Relaxed structures: RbKCaH4

In RbKCaH4, every K atom was replaced by Na, Ag or Cs. Each began in the structure of RbKCaH4, and the atoms and the lattice relaxed within its symmetry.

RbKCaH4 (I4mm), relaxed in rev-vdW-DF2 (VASP):
{"group": "I4mm", "cell": {"a": 4.42, "c": 14.396}, "sites": [["Ca", "2a", 0, 0, 0.3497], ["H", "2a", 0, 0, 0.192], ["H", "2a", 0, 0, 0.511], ["H", "4b", 0, 0.5, 0.3471], ["K", "2a", 0, 0, 0.7032], ["Rb", "2a", 0, 0, 0.9996]]}

RbKCaH4 (I4mm), relaxed in r2SCAN+D3(BJ) (our DFT code):
{"group": "I4mm", "cell": {"a": 4.406, "c": 14.354}, "sites": [["Ca", "2a", 0, 0, 0.3498], ["H", "2a", 0, 0, 0.1921], ["H", "2a", 0, 0, 0.5108], ["H", "4b", 0, 0.5, 0.347], ["K", "2a", 0, 0, 0.7035], ["Rb", "2a", 0, 0, 0.9995]]}

RbKCaH4 (I4mm), relaxed in OFR2 (VASP):
{"group": "I4mm", "cell": {"a": 4.391, "c": 14.277}, "sites": [["Ca", "2a", 0, 0, 0.3497], ["H", "2a", 0, 0, 0.1917], ["H", "2a", 0, 0, 0.511], ["H", "4b", 0, 0.5, 0.3471], ["K", "2a", 0, 0, 0.7038], ["Rb", "2a", 0, 0, 0.9992]]}

RbKCaH4 (I4mm), relaxed in BLYP (SIESTA):
{"group": "I4mm", "cell": {"a": 4.509, "c": 14.718}, "sites": [["Ca", "2a", 0, 0, 0.3492], ["H", "2a", 0, 0, 0.1938], ["H", "2a", 0, 0, 0.5088], ["H", "4b", 0, 0.5, 0.3467], ["K", "2a", 0, 0, 0.7036], ["Rb", "2a", 0, 0, 0.0009]]}

RbNaCaH4 (I4mm), unstable to distortion according to a learned potential, relaxed in PBEsol (our DFT code):
{"group": "I4mm", "cell": {"a": 4.346, "c": 13.623}, "sites": [["Ca", "2a", 0, 0, 0.3498], ["H", "2a", 0, 0, 0.1898], ["H", "2a", 0, 0, 0.5228], ["H", "4b", 0, 0.5, 0.3437], ["Na", "2a", 0, 0, 0.6993], ["Rb", "2a", 0, 0, 0.0007]]}

RbNaCaH4 (I4mm), unstable to distortion according to a learned potential, relaxed in rev-vdW-DF2 (VASP):
{"group": "I4mm", "cell": {"a": 4.373, "c": 13.711}, "sites": [["Ca", "2a", 0, 0, 0.3494], ["H", "2a", 0, 0, 0.1897], ["H", "2a", 0, 0, 0.5238], ["H", "4b", 0, 0.5, 0.3445], ["Na", "2a", 0, 0, 0.6975], ["Rb", "2a", 0, 0, 0.0003]]}

RbNaCaH4 (I4mm), unstable to distortion according to a learned potential, relaxed in OFR2 (VASP):
{"group": "I4mm", "cell": {"a": 4.327, "c": 13.571}, "sites": [["Ca", "2a", 0, 0, 0.3495], ["H", "2a", 0, 0, 0.1893], ["H", "2a", 0, 0, 0.5237], ["H", "4b", 0, 0.5, 0.3437], ["Na", "2a", 0, 0, 0.6995], ["Rb", "2a", 0, 0, 0.0002]]}

RbNaCaH4 (I4mm), unstable to distortion according to a learned potential, relaxed in BLYP (SIESTA):
{"group": "I4mm", "cell": {"a": 4.456, "c": 13.906}, "sites": [["Ca", "2a", 0, 0, 0.3481], ["H", "2a", 0, 0, 0.1909], ["H", "2a", 0, 0, 0.5238], ["H", "4b", 0, 0.5, 0.3449], ["Na", "2a", 0, 0, 0.6956], ["Rb", "2a", 0, 0, 0.0017]]}

RbAgCaH4 (I4mm), unstable to distortion according to a learned potential, relaxed in PBEsol (our DFT code):
{"group": "I4mm", "cell": {"a": 3.971, "c": 15.798}, "sites": [["Ag", "2a", 0, 0, 0.6527], ["Ca", "2a", 0, 0, 0.3247], ["H", "2a", 0, 0, 0.1811], ["H", "2a", 0, 0, 0.5448], ["H", "4b", 0, 0.5, 0.3728], ["Rb", "2a", 0, 0, 0.0007]]}

RbAgCaH4 (I4mm), unstable to distortion according to a learned potential, relaxed in rev-vdW-DF2 (VASP):
{"group": "I4mm", "cell": {"a": 4.104, "c": 15.369}, "sites": [["Ag", "2a", 0, 0, 0.653], ["Ca", "2a", 0, 0, 0.3285], ["H", "2a", 0, 0, 0.1832], ["H", "2a", 0, 0, 0.5409], ["H", "4b", 0, 0.5, 0.3711], ["Rb", "2a", 0, 0, 0.0019]]}

RbAgCaH4 (I4mm), unstable to distortion according to a learned potential, relaxed in OFR2 (VASP):
{"group": "I4mm", "cell": {"a": 4.058, "c": 15.337}, "sites": [["Ag", "2a", 0, 0, 0.6523], ["Ca", "2a", 0, 0, 0.3283], ["H", "2a", 0, 0, 0.1829], ["H", "2a", 0, 0, 0.5408], ["H", "4b", 0, 0.5, 0.3717], ["Rb", "2a", 0, 0, 0.002]]}

RbAgCaH4 (I4mm), unstable to distortion according to a learned potential, relaxed in BLYP (SIESTA):
{"group": "I4mm", "cell": {"a": 4.174, "c": 16.072}, "sites": [["Ag", "2a", 0, 0, 0.6496], ["Ca", "2a", 0, 0, 0.3282], ["H", "2a", 0, 0, 0.1887], ["H", "2a", 0, 0, 0.543], ["H", "4b", 0, 0.5, 0.3696], ["Rb", "2a", 0, 0, 0.0009]]}

RbCsCaH4 (I4mm), relaxed in rev-vdW-DF2 (VASP):
{"group": "I4mm", "cell": {"a": 4.511, "c": 15.055}, "sites": [["Ca", "2a", 0, 0, 0.3502], ["Cs", "2a", 0, 0, 0.7002], ["H", "2a", 0, 0, 0.1958], ["H", "2a", 0, 0, 0.5017], ["H", "4b", 0, 0.5, 0.3532], ["Rb", "2a", 0, 0, 0.9954]]}

RbCsCaH4 (I4mm), relaxed in r2SCAN+D3(BJ) (our DFT code):
{"group": "I4mm", "cell": {"a": 4.505, "c": 15.057}, "sites": [["Ca", "2a", 0, 0, 0.3502], ["Cs", "2a", 0, 0, 0.6999], ["H", "2a", 0, 0, 0.1965], ["H", "2a", 0, 0, 0.5012], ["H", "4b", 0, 0.5, 0.3533], ["Rb", "2a", 0, 0, 0.9952]]}

RbCsCaH4 (I4mm), relaxed in OFR2 (VASP):
{"group": "I4mm", "cell": {"a": 4.484, "c": 14.955}, "sites": [["Ca", "2a", 0, 0, 0.3502], ["Cs", "2a", 0, 0, 0.7006], ["H", "2a", 0, 0, 0.196], ["H", "2a", 0, 0, 0.5018], ["H", "4b", 0, 0.5, 0.3531], ["Rb", "2a", 0, 0, 0.9949]]}

RbCsCaH4 (I4mm), relaxed in BLYP (SIESTA):
{"group": "I4mm", "cell": {"a": 4.626, "c": 15.529}, "sites": [["Ca", "2a", 0, 0, 0.351], ["Cs", "2a", 0, 0, 0.6994], ["H", "2a", 0, 0, 0.1995], ["H", "2a", 0, 0, 0.4993], ["H", "4b", 0, 0.5, 0.3534], ["Rb", "2a", 0, 0, 0.9937]]}

RbAgCaH4 (I4mm), held on the lattice of RbKCaH4, relaxed in r2SCAN (our DFT code):
{"group": "I4mm", "cell": {"a": 4.441, "c": 14.476}, "sites": [["Ag", "2a", 0, 0, 0.6534], ["Ca", "2a", 0, 0, 0.3382], ["H", "2a", 0, 0, 0.1871], ["H", "2a", 0, 0, 0.5356], ["H", "4b", 0, 0.5, 0.3668], ["Rb", "2a", 0, 0, 0.0018]]}

RbAgCaH4 (I4mm), held on the lattice of RbKCaH4, relaxed in PBEsol (our DFT code):
{"group": "I4mm", "cell": {"a": 4.402, "c": 14.302}, "sites": [["Ag", "2a", 0, 0, 0.6533], ["Ca", "2a", 0, 0, 0.3377], ["H", "2a", 0, 0, 0.1853], ["H", "2a", 0, 0, 0.5348], ["H", "4b", 0, 0.5, 0.3686], ["Rb", "2a", 0, 0, 0.0014]]}

RbAgCaH4 (I4mm), held on the lattice of RbKCaH4, relaxed in rev-vdW-DF2 (VASP):
{"group": "I4mm", "cell": {"a": 4.42, "c": 14.395}, "sites": [["Ag", "2a", 0, 0, 0.6535], ["Ca", "2a", 0, 0, 0.338], ["H", "2a", 0, 0, 0.1864], ["H", "2a", 0, 0, 0.5342], ["H", "4b", 0, 0.5, 0.368], ["Rb", "2a", 0, 0, 0.0016]]}

RbAgCaH4 (I4mm), held on the lattice of RbKCaH4, relaxed in OFR2 (VASP):
{"group": "I4mm", "cell": {"a": 4.392, "c": 14.28}, "sites": [["Ag", "2a", 0, 0, 0.6529], ["Ca", "2a", 0, 0, 0.3386], ["H", "2a", 0, 0, 0.1863], ["H", "2a", 0, 0, 0.5335], ["H", "4b", 0, 0.5, 0.3683], ["Rb", "2a", 0, 0, 0.0018]]}

RbAgCaH4 (I4mm), held on the lattice of RbKCaH4, relaxed in BLYP (SIESTA):
{"group": "I4mm", "cell": {"a": 4.508, "c": 14.717}, "sites": [["Ag", "2a", 0, 0, 0.6524], ["Ca", "2a", 0, 0, 0.3366], ["H", "2a", 0, 0, 0.189], ["H", "2a", 0, 0, 0.5363], ["H", "4b", 0, 0.5, 0.3668], ["Rb", "2a", 0, 0, 0.0018]]}
